Relaxed structures: Cd2SnSiAs4

In Cd2SnSiAs4, every Sn atom was replaced by Ge or Pb. Each began in the structure of Cd2SnSiAs4, and the atoms and the lattice relaxed within its symmetry.

Cd2SnSiAs4 (I-42m), relaxed in PBEsol (GPAW):
{"group": "I-42m", "cell": {"a": 5.825, "c": 12.132}, "sites": [["As", "8i", 0.2294, 0.2294, 0.6202], ["Cd", "4d", 0, 0.5, 0.25], ["Si", "2b", 0, 0, 0.5], ["Sn", "2a", 0, 0, 0]]}

Cd2GeSiAs4 (I-42m), relaxed in PBEsol (GPAW):
{"group": "I-42m", "cell": {"a": 5.681, "c": 12.137}, "sites": [["As", "8i", 0.2425, 0.2425, 0.6155], ["Cd", "4d", 0, 0.5, 0.25], ["Ge", "2a", 0, 0, 0], ["Si", "2b", 0, 0, 0.5]]}

Cd2PbSiAs4 (I-42m), relaxed in PBEsol (GPAW):
{"group": "I-42m", "cell": {"a": 5.93, "c": 12.034}, "sites": [["As", "8i", 0.2219, 0.2219, 0.6231], ["Cd", "4d", 0, 0.5, 0.25], ["Pb", "2a", 0, 0, 0], ["Si", "2b", 0, 0, 0.5]]}

Cd2GeSiAs4 (I-42m), held on the lattice of Cd2SnSiAs4, relaxed in r2SCAN (VASP):
{"group": "I-42m", "cell": {"a": 5.834, "c": 12.285}, "sites": [["As", "8i", 0.2418, 0.2418, 0.6142], ["Cd", "4d", 0, 0.5, 0.25], ["Ge", "2a", 0, 0, 0], ["Si", "2b", 0, 0, 0.5]]}

Cd2GeSiAs4 (I-42m), held on the lattice of Cd2SnSiAs4, relaxed in PBEsol (GPAW):
{"group": "I-42m", "cell": {"a": 5.825, "c": 12.132}, "sites": [["As", "8i", 0.242, 0.242, 0.6159], ["Cd", "4d", 0, 0.5, 0.25], ["Ge", "2a", 0, 0, 0], ["Si", "2b", 0, 0, 0.5]]}
